Relaxed structures: In2GaAs2Sb

Films of In2GaAs2Sb with (11-20) faces were cut to different thicknesses. Each has the bulk's composition, and bare surfaces. Indices refer to the conventional cell of the ordered crystal (P3m1). The in-plane lattice was held at the bulk's, and all atoms relaxed.

In2GaAs2Sb (P3m1), relaxed in PBE (VASP):
{"group": "P3m1", "cell": {"a": 4.382, "c": 10.785}, "sites": [["As", "1b", "1/3", "2/3", 0.3509], ["As", "1c", "2/3", "1/3", 0.6488], ["Ga", "1b", "1/3", "2/3", 0.5826], ["In", "1a", 0, 0, 0.2681], ["In", "1c", "2/3", "1/3", 0.8963], ["Sb", "1a", 0, 0, 0.0033]]}

The (11-20) surface of In2GaAs2Sb (P3m1), 4.4 Å film, relaxed in PBE (VASP):
12
Lattice="10.7848 0 0 0 7.5905 0 0 0 15.191" pbc="T T F"
Sb 10.631 4.029 5.963
As 6.899 1.346 6.269
As 3.623 6.586 6.477
In 8.082 3.546 7.198
Ga 4.678 1.093 7.317
In 1.136 6.171 7.35
In 1.136 2.375 7.841
Ga 4.678 4.888 7.874
In 8.082 7.341 7.993
As 3.623 2.791 8.714
As 6.899 5.142 8.922
Sb 10.631 0.234 9.228

The (11-20) surface of In2GaAs2Sb (P3m1), 6.6 Å film, relaxed in PBE (VASP):
18
Lattice="10.7848 0 0 0 7.5905 0 0 0 17.3821" pbc="T T F"
Sb 0.041 3.687 6.026
As 6.948 1.227 6.274
As 3.83 6.388 6.47
In 1.195 6.151 6.812
In 8.075 3.578 6.855
Ga 4.63 1.089 7.08
In 7.698 0.207 8.691
Sb 10.596 0.197 8.691
In 0.881 2.849 8.691
As 3.62 2.756 8.691
As 6.945 5.191 8.691
Ga 4.405 5.284 8.691
Ga 4.63 1.089 10.302
In 8.075 3.578 10.527
In 1.195 6.151 10.57
As 3.83 6.388 10.912
As 6.948 1.227 11.108
Sb 0.041 3.687 11.356

The (11-20) surface of In2GaAs2Sb (P3m1), 8.8 Å film, relaxed in PBE (VASP):
24
Lattice="10.7848 0 0 0 7.5905 0 0 0 19.5731" pbc="T T F"
Sb 10.772 3.735 5.881
As 6.951 1.225 6.274
As 3.843 6.387 6.542
In 1.224 6.066 6.918
In 8.099 3.534 6.971
Ga 4.685 1.061 7.226
In 0.967 2.709 8.39
In 7.824 0.096 8.552
Ga 4.439 5.187 8.666
Sb 10.686 0.114 8.779
As 3.654 2.695 8.787
As 6.956 5.143 8.769
As 6.956 1.348 10.804
Sb 10.686 3.909 10.794
As 3.654 6.49 10.787
Ga 4.439 1.392 10.907
In 7.824 3.891 11.022
In 0.967 6.504 11.184
Ga 4.685 4.857 12.348
In 8.099 7.33 12.602
In 1.224 2.271 12.655
As 3.843 2.592 13.032
As 6.951 5.02 13.299
Sb 10.772 7.53 13.693
